Crystal record: BaSr2MgTe4 (P-1)

This crystal was modelled from BaSr2CaTe4 (P2/m) by replacing Ca by Mg, then rearranging the Mg and Sr atoms into a pattern of space group P-1.

Structure relaxed by HSE06 in the program VASP. Relaxed separately: r2SCAN (VASP) and the machine-learned potential SevenNet-l3i5.

Computing times, on virtual CPUs of a shared AMD EPYC server
Method | k-points | One run
HSE06 (VASP) | 2×2×2 | 10 min on 16 CPUs
r2SCAN (VASP) | 4×4×3 | 9.8 min on 16 CPUs
SevenNet-l3i5 | n/a | 1.1 s on 1 CPU
One run is the wall time to compute the 16-atom cell from scratch, at fixed geometry with those k-points, plus any analysis of its bands, orbitals and charges, which differs between methods. Semilocal runs correct the energies, forces and stresses of HSE06 (VASP) for a coarse k-mesh, and a single run's time leaves them out.

Spin-orbit coupling is left out of the properties listed below, though the crystal holds Te. The HSE06 k-mesh is coarse, which can put its gap about 0.05 eV off.

Band gap (eV): HSE06 gives 2.11, r2SCAN gives 1.95
Formation energy (eV/atom): HSE06 gives −1.658, r2SCAN gives −1.725, SevenNet-l3i5 gives −1.491
Volume per atom (Å³): HSE06 gives 36.12, r2SCAN gives 36.42, SevenNet-l3i5 gives 36.72
Bulk modulus (GPa): SevenNet-l3i5 gives 33

In HSE06 the gap is direct in this ordered cell; the valence edge is mainly Te p; the conduction edge is mainly Mg s and Te s. Local-orbital LDA in the program SIESTA disagrees on the band gap, giving 1.25 eV. PBEsol in the program GPAW disagrees on the band gap, giving 1.39 eV.

At 0 K, SevenNet-l3i5 finds no imaginary vibration at the zone centre. In HSE06 another ordering, of space group Cmmm, lies 20 meV/atom lower.

data_BaSr2MgTe4
_symmetry_space_group_name_H-M 'P-1'
_symmetry_Int_Tables_number 2
_cell_length_a 9.331
_cell_length_b 9.349
_cell_length_c 9.35
_cell_angle_alpha 119.98
_cell_angle_beta 90.02
_cell_angle_gamma 119.87
loop_
_atom_site_label
_atom_site_fract_x
_atom_site_fract_y
_atom_site_fract_z
Sr1 0.5 0.5 0.5
Sr2 0.5 0 0
Mg1 0 0.5 0
Sr3 0 0 0.5
Mg2 0.5 0.5 0
Sr4 0.5 0 0.5
Te1 0.7455 0.5 0.2239
Te2 0.2447 0.9807 0.2447
Te3 0.2589 0.5086 0.2279
Te4 0.2685 0.0285 0.7599
Ba1 0 0 0
Ba2 0 0.5 0.5